Relaxed structures: Ta2NbC3

In Ta2NbC3, one C atom in 15 (site 2 of 2) was replaced by B, P or S. All runs used one cell of 30 atoms, in which the atoms and the lattice relaxed.

Ta2NbC3 (C2/m), relaxed in PBEsol:
{"group": "C2/m", "cell": {"a": 5.439, "b": 9.433, "c": 3.141, "beta": 125.25}, "sites": [["C", "2c", 0, 0, 0.5], ["C", "4h", 0, 0.331, 0.5], ["Nb", "2b", 0, 0.5, 0], ["Ta", "4g", 0, 0.1654, 0]]}

B substituting for C (site 2 of 2) in Ta2NbC3 (C2/m), 1 in 15, relaxed in PBEsol:
30
Lattice="-4.7185 2.223 -4.7239 4.7185 -2.223 -4.7239 -6.2952 -4.454 0" pbc="T T T"
C -3.148 -2.218 -7.851
Ta -0.003 -0.006 -7.887
C -4.718 -4.45 -6.323
C -1.572 -4.447 -6.317
Ta -7.867 -2.232 -6.287
Ta -4.721 -2.228 -6.291
Ta -1.574 -2.224 -6.287
Ta 1.562 -2.225 -6.279
C -4.724 -0.006 -6.323
C -1.573 -0.001 -6.32
Nb -6.282 -4.453 -4.733
Nb -3.147 -4.456 -4.718
Nb -0.002 -4.451 -4.727
C -9.437 -2.228 -4.72
C -6.291 -2.224 -4.726
C -3.15 -2.231 -4.726
C -0.005 -2.228 -4.72
C 3.145 -2.224 -4.723
Nb -6.294 0 -4.718
Nb -3.16 -0.002 -4.733
Ta -7.86 -2.209 -3.157
Ta -4.721 -2.228 -3.163
Ta -1.581 -2.247 -3.157
Ta 1.575 -2.218 -3.163
C -4.718 -4.45 -3.127
C -1.575 -4.461 -3.127
C -4.723 -0.005 -3.127
B -1.573 -0.001 -3.144
Ta -6.285 -4.453 -1.555
C -3.151 -2.232 -1.593

P substituting for C (site 2 of 2) in Ta2NbC3 (C2/m), 1 in 15, relaxed in PBEsol:
30
Lattice="-4.7582 2.243 -4.7612 4.7582 -2.243 -4.7612 -6.345 -4.4878 0" pbc="T T T"
Ta -6.343 -4.486 -7.946
C -3.164 -2.182 -7.912
C -4.717 -4.488 -6.411
C -1.577 -4.482 -6.366
C -4.8 0 -6.411
C -1.586 0 -6.364
Ta -7.93 -2.26 -6.328
Ta -4.759 -2.244 -6.33
Ta -1.588 -2.228 -6.328
Ta 1.48 -2.257 -6.227
Nb -6.209 -4.469 -4.868
Nb -3.308 -0.019 -4.868
Nb -3.178 -4.494 -4.772
Nb 0 -4.487 -4.764
C -3.179 -2.251 -4.762
C -6.338 -2.237 -4.762
C 3.172 -2.243 -4.756
Nb -6.339 0.006 -4.772
C -9.477 -2.247 -4.729
C -0.041 -2.241 -4.729
C -1.596 -4.549 -3.151
Ta -1.58 -2.424 -3.185
Ta -4.759 -2.244 -3.188
Ta 1.584 -2.245 -3.185
Ta -7.938 -2.064 -3.185
P -1.586 0 -3.183
C -4.755 -4.485 -3.144
C -4.763 -0.003 -3.144
C -3.182 -2.249 -1.604
Ta -6.24 -4.474 -1.466

S substituting for C (site 2 of 2) in Ta2NbC3 (C2/m), 1 in 15, relaxed in PBEsol:
30
Lattice="-4.7591 2.2439 -4.7603 4.7591 -2.2439 -4.7603 -6.3438 -4.4844 0" pbc="T T T"
Ta -6.334 -4.482 -7.945
C -3.166 -2.178 -7.913
C -4.71 -4.483 -6.419
C -1.581 -4.484 -6.37
C -4.807 0 -6.419
C -1.586 0 -6.352
Ta -7.935 -2.27 -6.314
Ta -4.758 -2.242 -6.309
Ta -1.581 -2.214 -6.314
Ta 1.46 -2.246 -6.209
Nb -6.182 -4.475 -4.887
Nb -3.334 -0.009 -4.887
Nb -3.186 -4.504 -4.786
Nb 0.001 -4.486 -4.785
C -6.344 -2.239 -4.754
C -3.172 -2.244 -4.754
C 3.173 -2.244 -4.759
Nb -6.331 0.021 -4.786
C -9.469 -2.243 -4.718
C -0.047 -2.241 -4.718
C -1.591 -4.55 -3.153
Ta -1.577 -2.462 -3.181
Ta -4.758 -2.242 -3.186
Ta 1.577 -2.246 -3.185
Ta -7.939 -2.022 -3.181
S -1.586 0 -3.179
C -4.76 -4.481 -3.143
C -4.756 -0.002 -3.143
C -3.176 -2.243 -1.61
Ta -6.217 -4.482 -1.449
